Crystal record: Ni3Ag6Sb2 (C2/m)

Ni3Ag6Sb2 was modelled from Au3Ag6In2 (C2/m) by replacing Au by Ni, then replacing In by Sb.

Our DFT code relaxed the cell in PBEsol, with our DFT code's soft PAW datasets, plane waves to 420 eV, Gaussian smearing of 0.1 eV. That geometry also served for r2SCAN (VASP). A copy was also relaxed with the machine-learned potential PET-OMat-S.

Computing times, on virtual CPUs of a shared AMD EPYC server
Method | k-points | One run
PBEsol (our DFT code) | 8×8×3 | 67 s on 1 CPU
r2SCAN (VASP) | 8×8×3 | not given
PET-OMat-S | n/a | under 1 s on 1 CPU
One run is the wall time to compute the 11-atom cell from scratch, at fixed geometry with those k-points, plus any analysis of its bands, orbitals and charges, which differs between methods.

A machine-learned potential finds that this structure, once disturbed, distorts and gains at least 30 meV per atom. The properties listed below are for a state with no moment on Ni. The density of states is a broadened average over interpolated bands, and can be 20% or more from the value at the Fermi level itself.

{"space_group": "C2/m (No. 12)", "abc_angstrom": [8.589, 4.018, 10.667], "angles": [90, 107.72, 90], "sites": [["Ag", "4i", 0.7253, 0, 0.0847], ["Ag", "4i", 0.3721, 0, 0.5467], ["Ag", "4i", 0.4541, 0, 0.1745], ["Sb", "4i", 0.1879, 0, 0.2782], ["Ni", "2a", 0, 0, 0], ["Ni", "4i", 0.0969, 0, 0.6448]]}

At 0 K, PET-OMat-S finds it unstable, with imaginary vibration in a supercell of 44 atoms (down to 46i cm⁻¹). In PBEsol it is unstable against its elements.

Property | Method and value
Formation energy (eV/atom) | PBEsol gives 0.134, PET-OMat-S gives 0.141
Volume per atom (Å³) | PBEsol gives 15.94, PET-OMat-S gives 16.83
Bulk modulus (GPa) | PET-OMat-S gives 95
Density of states within 0.4 eV of E_F (states/eV per atom) | PBEsol gives 0.54, r2SCAN gives 0.49

It has no band gap in PBEsol. The hybrid HSE06 in our DFT code has no result, as it relaxes the crystal to another structure. The hybrid HSEsol in our DFT code has no result, as it relaxes the crystal to another structure.